Relaxed structures: CsRbSn2Cl6

In CsRbSn2Cl6, every Rb atom was replaced by Na, K or Tl. Each began in the structure of CsRbSn2Cl6, and the atoms and the lattice relaxed within its symmetry.

CsKSn2Cl6 (P4/mmm), held on the lattice of CsRbSn2Cl6, relaxed in PBEsol (VASP):
{"group": "P4/mmm", "cell": {"a": 5.495, "c": 11.003}, "sites": [["Cl", "1a", 0, 0, 0], ["Cl", "1b", 0, 0, 0.5], ["Cl", "4i", 0, 0.5, 0.2425], ["Cs", "1d", 0.5, 0.5, 0.5], ["K", "1c", 0.5, 0.5, 0], ["Sn", "2g", 0, 0, 0.2478]]}
